Crystal record: Mn4InAl (Cmmm)

This crystal was derived from Mn4GaAl (Cmmm) by replacing Ga by In.

The geometry is from r2SCAN (500 eV cutoff) under symmetry constraints. Values from the hybrid HSE06 and PBEsol follow a separate relaxation.

Computing times, on virtual CPUs of a shared Intel Xeon server
Method | k-points | One run
r2SCAN | 10×10×9 | 2.8 min on 1 CPU
PBEsol | 10×10×9 | 74 s on 1 CPU
r2SCAN+rVV10 | 10×10×9 | 2.2 min on 1 CPU
HSE06 | 8×8×7 | 2.6 min on 4 CPUs
One run is the wall time to compute the 6-atom cell from scratch, at fixed geometry with those k-points, plus any analysis of its bands, orbitals and charges, which differs between methods.

The properties listed below are for a state with no moment on Mn. The formation energy's elemental references include antiferromagnetic fcc Mn. HSE06 tends to make a metal's bands too wide and its moments too large, so a GGA is often nearer to measurement. The density of states is a broadened average over interpolated bands, and can be 20% or more from the value at the Fermi level itself. A review of the runs doubts the formation energy from r2SCAN and r2SCAN+rVV10, as the reference from which the result counts may be unsound. A review of the runs doubts the formation energy from r2SCAN and r2SCAN+rVV10, as a missing or small moment may come from starting with too little spin, or none.

The crystal is orthorhombic (Cmmm). Its primitive cell in POSCAR format:
Mn4InAl
1.0
-1.9603 4.9195 0
-1.9603 -4.9195 0
0 0 3.9161
Al Mn In
1 4 1
Direct
0.5 0.5 0.5
0.6871 0.3129 0
0.3129 0.6871 0
0.8111 0.1889 0.5
0.1889 0.8111 0.5
0 0 0

At 0 K, r2SCAN finds no imaginary vibration at the zone centre, though HSE06 finds it unstable, with imaginary vibration at the zone centre (down to 229i cm⁻¹). In r2SCAN it is unstable against its elements.

Property | Method and value
Formation energy (eV/atom) | r2SCAN gives 0.338, PBEsol gives 0.011
Volume per atom (Å³) | r2SCAN gives 12.59, HSE06 gives 12.42, PBEsol gives 12.48
Bulk modulus (GPa) | PBEsol gives 194
Density of states at E_F (states/eV per atom) | r2SCAN gives 0.93, HSE06 gives 0.57, PBEsol gives 0.97
Shear modulus (GPa) | PBEsol gives 104
Debye temperature from elasticity (K) | PBEsol gives 514

It has no band gap in r2SCAN, and the states at the Fermi level are mainly Mn d. It has none in HSE06 either.